Computed properties of Cr2SbTe2 (P63/mmc)

Cr2SbTe2 was derived from Ni2SbTe2 (P63/mmc) by replacing Ni by Cr.

Method
VASP relaxed the cell in rev-vdW-DF2, with PBE PAW potentials (Cr_pv, Sb, Te), a 500 eV cutoff, Gaussian smearing of 0.1 eV. That geometry also served for r2SCAN (VASP).

Computing times, on virtual CPUs of a shared server
Method | k-points | Work | Runs | Total CPU time
rev-vdW-DF2 (VASP) | 10×10×2 | 4 cells of 10 atoms, relaxed | 33 | 14 h
r2SCAN (VASP) | 10×10×2 | 4 cells of 10 atoms, fixed geometry | 12 | 11 h
This crystal was computed as one of a series. A total includes any relaxation, mostly from another method's geometry, and further runs for band edges, spin states, other properties or references, whose cells and meshes can differ.

The density of states is a broadened average over interpolated bands, and can be 20% or more from the value at the Fermi level itself. The spins were started parallel, and another order may lie lower.

Structure
Hexagonal, P63/mmc (No. 194), with a = 3.913 Å, c = 17.872 Å
Cr 4e (0, 0, 0.1639)
Sb 2c (1/3, 2/3, 1/4)
Te 4f (2/3, 1/3, 0.0839)

Properties
Formation energy (eV/atom): rev-vdW-DF2 gives −0.037
Spin moment per atom (μB): rev-vdW-DF2 gives 1.10, r2SCAN gives 1.11
Volume per atom (Å³): rev-vdW-DF2 gives 23.70
Density of states at E_F (states/eV per atom): rev-vdW-DF2 gives 0.37, r2SCAN gives 0.29

It has no band gap in rev-vdW-DF2, and the states at the Fermi level are mainly Cr d.